Relaxed structures: Hf2GeSiO8

One point defect at a time was put into Hf2GeSiO8: O vacancy (next to 1 Si); Hf vacancy (site 1 of 2); Hf vacancy (site 2 of 2). The perfect cell has 24 atoms. Its lattice was held, and the atoms relaxed.

A neutral O vacancy (next to 1 Si) in Hf2GeSiO8 (C2), 24-atom cell, relaxed in r2SCAN (VASP):
23
Lattice="-2.3901 2.3901 5.2245 2.3901 -2.3901 5.2245 4.7801 4.7801 0" pbc="T T T"
O 1.221 1.609 1.804
O 3.58 3.181 1.789
Hf 2.448 4.82 2.597
Si 0.097 2.519 2.733
O -0.779 1.188 3.422
O 3.996 1.152 3.414
O 5.567 3.575 3.437
O 3.149 3.696 4.346
O 1.597 1.04 4.385
Ge 2.371 2.38 5.234
Hf 4.772 4.777 5.216
Hf 4.726 0.012 5.263
O 1.035 3.2 6.03
O 5.834 3.179 6.046
O -1.08 1.575 6.066
O 3.711 1.609 6.091
O 1.209 0.815 7.034
O 3.595 3.988 7.005
Hf -0.014 2.381 7.816
Si 2.386 4.767 7.832
O 0.807 1.311 9.599
O 3.959 3.402 9.588
Ge 4.767 4.754 10.424

A neutral O vacancy (next to 1 Si) in Hf2GeSiO8 (C2), 24-atom cell, relaxed in PBEsol (VASP) (doubtful: it relaxed to a cell whose proportions differ from the given one's by over 8%):
23
Lattice="-2.3896 2.3896 5.2022 2.3896 -2.3896 5.2022 4.7792 4.7792 0" pbc="T T T"
O 1.223 1.603 1.786
O 3.573 3.185 1.773
Hf 2.45 4.821 2.588
Si 0.104 2.529 2.731
O 3.991 1.143 3.41
O -0.783 1.186 3.417
O 5.573 3.579 3.434
O 3.156 3.692 4.319
O 1.591 1.044 4.353
Hf 4.723 0.014 5.24
Ge 2.37 2.379 5.215
Hf 4.772 4.778 5.195
O 1.033 3.206 6.011
O 5.831 3.181 6.027
O -1.084 1.568 6.051
O 3.708 1.602 6.082
O 1.205 0.819 6.991
O 3.6 3.981 6.966
Hf -0.015 2.381 7.78
Si 2.386 4.767 7.8
O 0.816 1.307 9.544
O 3.953 3.399 9.538
Ge 4.765 4.754 10.378

A neutral Hf vacancy (site 1 of 2) in Hf2GeSiO8 (C2), 24-atom cell, spin-polarized, relaxed in r2SCAN (VASP):
23
Lattice="-2.3901 2.3901 5.2245 2.3901 -2.3901 5.2245 4.7801 4.7801 0" pbc="T T T"
O 1.178 1.643 1.762
O 3.602 3.138 1.762
Hf 2.307 -0.045 2.626
Hf 2.473 4.825 2.626
O -0.877 1.356 3.311
O 5.657 3.424 3.311
O 3.876 1.141 3.473
O 0.904 3.639 3.473
O 1.832 1.19 4.337
O 2.948 3.59 4.337
Ge 2.39 2.39 5.658
O 3.983 1.659 6.024
O 0.798 3.121 6.024
O -1.13 1.548 6.139
O 5.91 3.232 6.139
O 1.532 1.13 6.989
O 3.248 3.65 6.989
Si 2.461 0.086 7.849
Si 2.319 4.694 7.849
O 0.834 1.294 9.563
O 3.946 3.486 9.563
Ge 0 0 10.384
Hf 2.39 2.39 10.426

A neutral Hf vacancy (site 1 of 2) in Hf2GeSiO8 (C2), 24-atom cell, spin-polarized, relaxed in PBEsol (VASP) (doubtful):
23
Lattice="-2.3896 2.3896 5.2022 2.3896 -2.3896 5.2022 4.7792 4.7792 0" pbc="T T T"
Ge 0 0 0.03
O 1.242 1.633 1.758
O 3.537 3.146 1.758
Hf 2.308 -0.068 2.588
Si 0.047 2.402 2.582
Si 4.732 2.378 2.582
Hf 2.471 4.847 2.588
O 3.958 1.121 3.408
O -0.854 1.329 3.409
O 5.633 3.45 3.409
O 0.821 3.658 3.408
O 1.829 1.223 4.214
O 2.95 3.556 4.214
Ge 2.39 2.39 5.517
O 3.928 1.64 5.987
O 0.851 3.139 5.987
O -1.22 1.504 6.231
O 5.999 3.275 6.231
O 1.502 1.09 6.947
O 3.277 3.689 6.947
O 0.812 1.305 9.538
O 3.967 3.474 9.538
Hf 2.39 2.39 10.378

A neutral Hf vacancy (site 2 of 2) in Hf2GeSiO8 (C2), 24-atom cell, relaxed in r2SCAN (VASP):
23
Lattice="-2.3901 2.3901 5.2245 2.3901 -2.3901 5.2245 4.7801 4.7801 0" pbc="T T T"
O 1.067 1.661 1.579
O 3.51 3.143 1.859
Hf 2.39 4.78 2.629
O -0.787 1.197 3.412
O 0.787 3.583 3.412
O 4.182 1.246 3.622
O 5.379 3.534 3.622
O 1.592 1.164 4.297
O 3.201 3.772 4.406
Hf 0.069 0.115 5.233
Ge 2.42 2.369 5.237
Ge 7.14 2.411 5.237
Hf -0.069 4.665 5.233
O -1.212 1.484 6.073
O 3.778 1.626 6.092
O 5.782 3.154 6.092
O 1.212 3.296 6.073
O 1.323 0.729 6.804
O 3.66 4.027 7.084
Si 2.39 0 7.812
Si 2.39 4.78 7.818
O 0.799 1.226 9.521
O 3.969 3.398 9.63

A neutral Hf vacancy (site 2 of 2) in Hf2GeSiO8 (C2), 24-atom cell, relaxed in PBEsol (VASP) (doubtful: it relaxed to a cell whose proportions differ from the given one's by over 8%):
23
Lattice="-2.3896 2.3896 5.2022 2.3896 -2.3896 5.2022 4.7792 4.7792 0" pbc="T T T"
O 1.057 1.639 1.558
O 3.475 3.151 1.844
Hf 2.39 4.779 2.621
O -0.8 1.19 3.413
O 0.8 3.589 3.413
O 4.193 1.245 3.602
O 5.366 3.534 3.602
O 1.552 1.183 4.256
O 3.198 3.764 4.384
Ge 2.373 -2.356 5.219
Hf 0.057 0.103 5.214
Ge 2.406 2.356 5.219
Hf -0.057 4.676 5.214
O -1.259 1.438 6.091
O 3.775 1.616 6.067
O 5.783 3.163 6.067
O 1.259 3.341 6.091
O 1.333 0.751 6.76
O 3.694 4.018 7.046
Si 2.39 4.779 7.74
Si 2.39 0 7.788
O 0.837 1.207 9.458
O 3.971 3.404 9.586
